Relaxed structures: NiAuCu2In2

In NiAuCu2In2, every Cu atom was replaced by Co, Pd or Ag. Each began in the structure of NiAuCu2In2, and the atoms and the lattice relaxed within its symmetry.

NiAuCu2In2 (P3m1), relaxed in PBEsol (GPAW):
{"group": "P3m1", "cell": {"a": 4.39, "c": 5.422}, "sites": [["Au", "1b", "1/3", "2/3", 0.989], ["Cu", "1b", "1/3", "2/3", 0.4849], ["Cu", "1c", "2/3", "1/3", 0.8095], ["In", "1a", 0, 0, 0.703], ["In", "1c", "2/3", "1/3", 0.2995], ["Ni", "1a", 0, 0, 0.214]]}

NiAuCu2In2 (P3m1), relaxed in BLYP (VASP):
{"group": "P3m1", "cell": {"a": 4.569, "c": 5.728}, "sites": [["Au", "1b", "1/3", "2/3", 0.9734], ["Cu", "1b", "1/3", "2/3", 0.4616], ["Cu", "1c", "2/3", "1/3", 0.8209], ["In", "1a", 0, 0, 0.7078], ["In", "1c", "2/3", "1/3", 0.3009], ["Ni", "1a", 0, 0, 0.2354]]}

NiAuCu2In2 (P3m1), relaxed in WC (SIESTA):
{"group": "P3m1", "cell": {"a": 4.414, "c": 5.442}, "sites": [["Au", "1b", "1/3", "2/3", 0.9893], ["Cu", "1b", "1/3", "2/3", 0.484], ["Cu", "1c", "2/3", "1/3", 0.8156], ["In", "1a", 0, 0, 0.7002], ["In", "1c", "2/3", "1/3", 0.3026], ["Ni", "1a", 0, 0, 0.2083]]}

NiAuCo2In2 (P3m1), spin-polarized, relaxed in BLYP (VASP):
{"group": "P3m1", "cell": {"a": 4.484, "c": 5.53}, "sites": [["Au", "1b", "1/3", "2/3", 0.002], ["Co", "1b", "1/3", "2/3", 0.5022], ["Co", "1c", "2/3", "1/3", 0.811], ["In", "1a", 0, 0, 0.6846], ["In", "1c", "2/3", "1/3", 0.3139], ["Ni", "1a", 0, 0, 0.1862]]}

NiAuCo2In2 (P3m1), spin-polarized, relaxed in WC (SIESTA):
{"group": "P3m1", "cell": {"a": 4.344, "c": 5.343}, "sites": [["Au", "1b", "1/3", "2/3", 0.0015], ["Co", "1b", "1/3", "2/3", 0.5018], ["Co", "1c", "2/3", "1/3", 0.82], ["In", "1a", 0, 0, 0.6804], ["In", "1c", "2/3", "1/3", 0.3185], ["Ni", "1a", 0, 0, 0.1778]]}

NiAuPd2In2 (P3m1), unstable to distortion according to a learned potential, relaxed in BLYP (VASP):
{"group": "P3m1", "cell": {"a": 4.629, "c": 5.81}, "sites": [["Au", "1b", "1/3", "2/3", 0.0142], ["In", "1a", 0, 0, 0.6934], ["In", "1c", "2/3", "1/3", 0.2904], ["Ni", "1a", 0, 0, 0.2054], ["Pd", "1b", "1/3", "2/3", 0.503], ["Pd", "1c", "2/3", "1/3", 0.7937]]}

NiAuPd2In2 (P3m1), unstable to distortion according to a learned potential, relaxed in WC (SIESTA):
{"group": "P3m1", "cell": {"a": 4.488, "c": 5.567}, "sites": [["Au", "1b", "1/3", "2/3", 0.0134], ["In", "1a", 0, 0, 0.6887], ["In", "1c", "2/3", "1/3", 0.3006], ["Ni", "1a", 0, 0, 0.1849], ["Pd", "1b", "1/3", "2/3", 0.5052], ["Pd", "1c", "2/3", "1/3", 0.8072]]}

NiAuAg2In2 (P3m1), unstable to distortion according to a learned potential, relaxed in WC (SIESTA):
{"group": "P3m1", "cell": {"a": 4.584, "c": 5.709}, "sites": [["Ag", "1b", "1/3", "2/3", 0.4997], ["Ag", "1c", "2/3", "1/3", 0.6959], ["Au", "1b", "1/3", "2/3", 0.0099], ["In", "1a", 0, 0, 0.7949], ["In", "1c", "2/3", "1/3", 0.2151], ["Ni", "1a", 0, 0, 0.2846]]}

NiAuPd2In2 (P3m1), held on the lattice of NiAuCu2In2, relaxed in PBEsol (GPAW):
{"group": "P3m1", "cell": {"a": 4.39, "c": 5.422}, "sites": [["Au", "1b", "1/3", "2/3", 0.0134], ["In", "1a", 0, 0, 0.6866], ["In", "1c", "2/3", "1/3", 0.3011], ["Ni", "1a", 0, 0, 0.187], ["Pd", "1b", "1/3", "2/3", 0.5059], ["Pd", "1c", "2/3", "1/3", 0.806]]}

NiAuPd2In2 (P3m1), held on the lattice of NiAuCu2In2, relaxed in BLYP (VASP):
{"group": "P3m1", "cell": {"a": 4.57, "c": 5.729}, "sites": [["Au", "1b", "1/3", "2/3", 0.0142], ["In", "1a", 0, 0, 0.6918], ["In", "1c", "2/3", "1/3", 0.2935], ["Ni", "1a", 0, 0, 0.1989], ["Pd", "1b", "1/3", "2/3", 0.504], ["Pd", "1c", "2/3", "1/3", 0.7976]]}

NiAuPd2In2 (P3m1), held on the lattice of NiAuCu2In2, relaxed in WC (SIESTA):
{"group": "P3m1", "cell": {"a": 4.414, "c": 5.44}, "sites": [["Au", "1b", "1/3", "2/3", 0.0127], ["In", "1a", 0, 0, 0.6865], ["In", "1c", "2/3", "1/3", 0.3027], ["Ni", "1a", 0, 0, 0.1839], ["Pd", "1b", "1/3", "2/3", 0.5055], ["Pd", "1c", "2/3", "1/3", 0.8087]]}
